Computed properties of CdBi2PbO6 (R3)

The starting structure is a calculated one from the Alexandria database (agm004948808).

Method
Our DFT code relaxed the cell in r2SCAN, with our DFT code's soft PAW datasets, plane waves to 500 eV, Gaussian smearing of 0.02 eV. A copy was also relaxed with the hybrid HSE06 (our DFT code).

Computing times, on virtual CPUs of a shared AMD EPYC server
Method | k-points | One run
r2SCAN (our DFT code) | 6×6×6 | 59 s on 1 CPU
r2SCAN (VASP) | 6×6×6 | not given
r2SCAN+rVV10 (our DFT code) | 6×6×6 | 50 s on 1 CPU
SCAN+rVV10 (VASP) | 6×6×6 | not given
HSE06 (our DFT code) | 4×4×4 | 48 s on 2 CPUs
ωB97X (VASP) | 3×3×3 | not given
One run is the wall time to compute the 10-atom cell from scratch, at fixed geometry with those k-points, plus any analysis of its bands, orbitals and charges, which differs between methods. Semilocal runs correct the energies, forces and stresses of HSE06 (our DFT code) and ωB97X (VASP) for a coarse k-mesh, and a single run's time leaves them out.

Spin-orbit coupling is left out of the properties listed below, though the crystal holds Bi and Pb.

Properties
Property | Method and value
Band gap (eV) | r2SCAN gives 2.19, HSE06 gives 3.03
Formation energy (eV/atom) | r2SCAN gives −1.181, HSE06 gives −0.985
Volume per atom (Å³) | r2SCAN gives 15.27, HSE06 gives 15.45

In r2SCAN the gap is indirect; the valence edge is mainly O p; the conduction edge is mainly O p and Pb s. ωB97X typically makes a semiconductor's gap 4.2 eV too wide. The hybrid ωB97X in the program VASP disagrees on the band gap, giving 7.67 eV. BLYP in the program Quantum ESPRESSO disagrees on the volume per atom, giving 16.69 Å³.

Stability
At 0 K, r2SCAN finds no imaginary vibration at the zone centre.

Structure
The crystal is trigonal (R3). Its primitive cell in JSON:
{"lattice_angstrom": [[2.9856, 1.7237, 4.9466], [-2.9856, 1.7237, 4.9466], [0.0, -3.4475, 4.9466]], "species": ["O", "O", "O", "O", "O", "O", "Cd", "Pb", "Bi", "Bi"], "fractional": [[0.6422, 0.1734, 0.8638], [0.1734, 0.8638, 0.6422], [0.8638, 0.6422, 0.1734], [0.1433, 0.3375, 0.6952], [0.3375, 0.6952, 0.1433], [0.6952, 0.1433, 0.3375], [0.5104, 0.5104, 0.5104], [0.0013, 0.0013, 0.0013], [0.7874, 0.7874, 0.7874], [0.2874, 0.2874, 0.2874]]}